Relaxed structures: Ta12AgIr14

A second Ag atom was put on Ir sites at different distances from the first, in Ag-doped Ta4Ir5. All runs used one cell of 27 atoms, in which the atoms and the lattice relaxed.

Ta12AgIr14 (Fmm2), relaxed in r2SCAN:
{"group": "Fmm2", "cell": {"a": 11.833, "b": 12.07, "c": 11.992}, "sites": [["Ag", "4a", 0, 0, 0.665], ["Ir", "4a", 0, 0, 0.0005], ["Ir", "4a", 0, 0, 0.3366], ["Ir", "8c", 0, 0.1661, 0.4971], ["Ir", "8d", 0.1662, 0, 0.8365], ["Ir", "8d", 0.1672, 0, 0.1661], ["Ir", "8d", 0.1689, 0, 0.4986], ["Ir", "16e", 0.1665, 0.1654, 0.0009], ["Ta", "8c", 0, 0.1588, 0.1582], ["Ta", "8c", 0, 0.1606, 0.8426], ["Ta", "16e", 0.168, 0.1566, 0.3427], ["Ta", "16e", 0.1691, 0.158, 0.6563]]}

Ta12AgIr14 (Fmm2), relaxed in PBEsol:
{"group": "Fmm2", "cell": {"a": 11.756, "b": 12.026, "c": 11.95}, "sites": [["Ag", "4a", 0, 0, 0.6655], ["Ir", "4a", 0, 0, 0.0003], ["Ir", "4a", 0, 0, 0.3369], ["Ir", "8c", 0, 0.166, 0.4971], ["Ir", "8d", 0.1665, 0, 0.8367], ["Ir", "8d", 0.1673, 0, 0.1658], ["Ir", "8d", 0.1685, 0, 0.4987], ["Ir", "16e", 0.1666, 0.1651, 0.0008], ["Ta", "8c", 0, 0.1585, 0.1584], ["Ta", "8c", 0, 0.1607, 0.8425], ["Ta", "16e", 0.168, 0.157, 0.3422], ["Ta", "16e", 0.1687, 0.1586, 0.6567]]}

Ta12Ag2Ir13 (Cm), close pair, relaxed in r2SCAN:
{"group": "Cm", "cell": {"a": 11.746, "b": 12.156, "c": 8.413, "beta": 134.23}, "sites": [["Ag", "2a", 0.329, 0, 0.6658], ["Ag", "2a", 0.331, 0, 0.9952], ["Ir", "2a", 0.0017, 0, 0.6643], ["Ir", "2a", 0.0029, 0, 0.9989], ["Ir", "2a", 0.1681, 0.5, 0.0037], ["Ir", "2a", 0.1689, 0.5, 0.6721], ["Ir", "2a", 0.1705, 0.5, 0.3355], ["Ir", "2a", 0.3316, 0, 0.331], ["Ir", "2a", 0.4964, 0.5, 0.3243], ["Ir", "4b", 0.005, 0.3293, 0.01], ["Ir", "4b", 0.1666, 0.1666, 0.9987], ["Ir", "4b", 0.332, 0.3364, 0.9969], ["Ta", "4b", 0.0111, 0.3441, 0.6888], ["Ta", "4b", 0.1564, 0.1602, 0.3147], ["Ta", "4b", 0.1688, 0.1646, 0.6787], ["Ta", "4b", 0.3257, 0.343, 0.3128], ["Ta", "4b", 0.3426, 0.3425, 0.6837], ["Ta", "4b", 0.4916, 0.1567, 0.3204]]}

Ta12Ag2Ir13 (Cm), close pair, relaxed in PBEsol:
{"group": "Cm", "cell": {"a": 11.68, "b": 12.1, "c": 8.376, "beta": 134.19}, "sites": [["Ag", "2a", 0.3292, 0, 0.6651], ["Ag", "2a", 0.3315, 0, 0.9958], ["Ir", "2a", 0.0019, 0, 0.665], ["Ir", "2a", 0.0028, 0, 0.9989], ["Ir", "2a", 0.1675, 0.5, 0.0033], ["Ir", "2a", 0.169, 0.5, 0.6725], ["Ir", "2a", 0.1697, 0.5, 0.3347], ["Ir", "2a", 0.3316, 0, 0.3301], ["Ir", "2a", 0.496, 0.5, 0.324], ["Ir", "4b", 0.0048, 0.3296, 0.0098], ["Ir", "4b", 0.1667, 0.1663, 0.9989], ["Ir", "4b", 0.3321, 0.3366, 0.9973], ["Ta", "4b", 0.0106, 0.3433, 0.6875], ["Ta", "4b", 0.1566, 0.1603, 0.3152], ["Ta", "4b", 0.1694, 0.1645, 0.6788], ["Ta", "4b", 0.3263, 0.3427, 0.3138], ["Ta", "4b", 0.3422, 0.3424, 0.6832], ["Ta", "4b", 0.4918, 0.1572, 0.3207]]}

Ta12Ag2Ir13 (Fmm2), middle pair, relaxed in r2SCAN:
{"group": "Fmm2", "cell": {"a": 11.89, "b": 12.122, "c": 11.957}, "sites": [["Ag", "8d", 0.1685, 0, 0.8331], ["Ir", "4a", 0, 0, 0.0038], ["Ir", "4a", 0, 0, 0.3342], ["Ir", "4a", 0, 0, 0.6646], ["Ir", "8c", 0, 0.1669, 0.1667], ["Ir", "8d", 0.1645, 0, 0.1645], ["Ir", "8d", 0.1676, 0, 0.5046], ["Ir", "16e", 0.1673, 0.1663, 0.666], ["Ta", "8c", 0, 0.1555, 0.5101], ["Ta", "8c", 0, 0.1573, 0.8212], ["Ta", "16e", 0.1631, 0.1596, 0.3241], ["Ta", "16e", 0.1656, 0.1605, 0.0091]]}

Ta12Ag2Ir13 (Fmm2), middle pair, relaxed in PBEsol:
{"group": "Fmm2", "cell": {"a": 11.795, "b": 12.076, "c": 11.925}, "sites": [["Ag", "8d", 0.1678, 0, 0.5], ["Ir", "4a", 0, 0, 0.0005], ["Ir", "4a", 0, 0, 0.3316], ["Ir", "4a", 0, 0, 0.671], ["Ir", "8c", 0, 0.1662, 0.8334], ["Ir", "8d", 0.165, 0, 0.8315], ["Ir", "8d", 0.1671, 0, 0.1716], ["Ir", "16e", 0.1671, 0.1662, 0.3322], ["Ta", "8c", 0, 0.1561, 0.1761], ["Ta", "8c", 0, 0.1587, 0.4886], ["Ta", "16e", 0.1637, 0.1596, 0.9909], ["Ta", "16e", 0.1657, 0.1605, 0.6756]]}

Ta12Ag2Ir13 (C2), far pair, relaxed in r2SCAN:
{"group": "C2", "cell": {"a": 14.502, "b": 8.726, "c": 8.32, "beta": 124.93}, "sites": [["Ag", "4c", 0.1678, 0.5042, 0.5007], ["Ir", "2b", 0, 0.6708, 0.5], ["Ir", "4c", 0.0003, 0.0093, 0.1743], ["Ir", "4c", 0.0004, 0.3228, 0.1738], ["Ir", "4c", 0.1644, 0.1699, 0.1626], ["Ir", "4c", 0.1662, 0.509, 0.8404], ["Ir", "4c", 0.1665, 0.8221, 0.8372], ["Ir", "4c", 0.1682, 0.8255, 0.4962], ["Ta", "2b", 0, 0.3595, 0.5], ["Ta", "2b", 0, 0.9732, 0.5], ["Ta", "4c", 0.0007, 0.6675, 0.8264], ["Ta", "4c", 0.1611, 0.8599, 0.1587], ["Ta", "4c", 0.1655, 0.4747, 0.1607], ["Ta", "4c", 0.166, 0.1641, 0.4951], ["Ta", "4c", 0.1663, 0.1692, 0.8412]]}

Ta12Ag2Ir13 (C2), far pair, relaxed in PBEsol:
{"group": "C2", "cell": {"a": 14.442, "b": 8.651, "c": 8.318, "beta": 125.09}, "sites": [["Ag", "4c", 0.1676, 0.5036, 0.5003], ["Ir", "2b", 0, 0.6702, 0.5], ["Ir", "4c", 0.0002, 0.3233, 0.1718], ["Ir", "4c", 0.0004, 0.0076, 0.1727], ["Ir", "4c", 0.1647, 0.1693, 0.1631], ["Ir", "4c", 0.166, 0.5079, 0.8397], ["Ir", "4c", 0.1666, 0.8234, 0.836], ["Ir", "4c", 0.1679, 0.8277, 0.4986], ["Ta", "2b", 0, 0.3582, 0.5], ["Ta", "2b", 0, 0.9745, 0.5], ["Ta", "4c", 0.0002, 0.6683, 0.8252], ["Ta", "4c", 0.1622, 0.8585, 0.1598], ["Ta", "4c", 0.165, 0.4763, 0.1607], ["Ta", "4c", 0.166, 0.1686, 0.8417], ["Ta", "4c", 0.1661, 0.164, 0.4945]]}
